Relaxed structures: SnSi4CGe4

In SnSi4CGe4 at 3 GPa, every Sn atom was replaced by Zr or Pb. Each began in the structure of SnSi4CGe4, and the atoms and the lattice relaxed at 3 GPa within its symmetry.

SnSi4CGe4 (R3m), at 3 GPa, relaxed in vdW-DF2 (SIESTA):
{"group": "R3m", "cell": {"a": 3.953, "c": 48.861}, "sites": [["C", "3a", 0, 0, 0.1521], ["Ge", "3a", 0, 0, 0.3572], ["Ge", "3a", 0, 0, 0.5425], ["Ge", "3a", 0, 0, 0.7575], ["Ge", "3a", 0, 0, 0.9431], ["Si", "3a", 0, 0, 0.1917], ["Si", "3a", 0, 0, 0.407], ["Si", "3a", 0, 0, 0.5926], ["Si", "3a", 0, 0, 0.8076], ["Sn", "3a", 0, 0, 0.9986]]}

ZrSi4CGe4 (R3m), at 3 GPa, relaxed in LDA (VASP):
{"group": "R3m", "cell": {"a": 3.424, "c": 52.658}, "sites": [["C", "3a", 0, 0, 0.8484], ["Ge", "3a", 0, 0, 0.0567], ["Ge", "3a", 0, 0, 0.2364], ["Ge", "3a", 0, 0, 0.458], ["Ge", "3a", 0, 0, 0.635], ["Si", "3a", 0, 0, 0.1919], ["Si", "3a", 0, 0, 0.414], ["Si", "3a", 0, 0, 0.5911], ["Si", "3a", 0, 0, 0.8126], ["Zr", "3a", 0, 0, 0.0059]]}

ZrSi4CGe4 (R3m), at 3 GPa, relaxed in vdW-DF2 (SIESTA):
{"group": "R3m", "cell": {"a": 3.685, "c": 53.182}, "sites": [["C", "3a", 0, 0, 0.1527], ["Ge", "3a", 0, 0, 0.3645], ["Ge", "3a", 0, 0, 0.5415], ["Ge", "3a", 0, 0, 0.7622], ["Ge", "3a", 0, 0, 0.9412], ["Si", "3a", 0, 0, 0.1891], ["Si", "3a", 0, 0, 0.41], ["Si", "3a", 0, 0, 0.5871], ["Si", "3a", 0, 0, 0.8081], ["Zr", "3a", 0, 0, 0.9936]]}

PbSi4CGe4 (R3m), at 3 GPa, relaxed in LDA (VASP):
{"group": "R3m", "cell": {"a": 3.44, "c": 55.201}, "sites": [["C", "3a", 0, 0, 0.153], ["Ge", "3a", 0, 0, 0.3698], ["Ge", "3a", 0, 0, 0.5404], ["Ge", "3a", 0, 0, 0.7672], ["Ge", "3a", 0, 0, 0.9379], ["Pb", "3a", 0, 0, 0.9896], ["Si", "3a", 0, 0, 0.187], ["Si", "3a", 0, 0, 0.413], ["Si", "3a", 0, 0, 0.5825], ["Si", "3a", 0, 0, 0.8097]]}

PbSi4CGe4 (R3m), at 3 GPa, relaxed in vdW-DF2 (SIESTA):
{"group": "R3m", "cell": {"a": 3.676, "c": 57.494}, "sites": [["C", "3a", 0, 0, 0.8457], ["Ge", "3a", 0, 0, 0.0656], ["Ge", "3a", 0, 0, 0.2321], ["Ge", "3a", 0, 0, 0.4608], ["Ge", "3a", 0, 0, 0.6273], ["Pb", "3a", 0, 0, 0.0144], ["Si", "3a", 0, 0, 0.1897], ["Si", "3a", 0, 0, 0.4186], ["Si", "3a", 0, 0, 0.5839], ["Si", "3a", 0, 0, 0.8122]]}
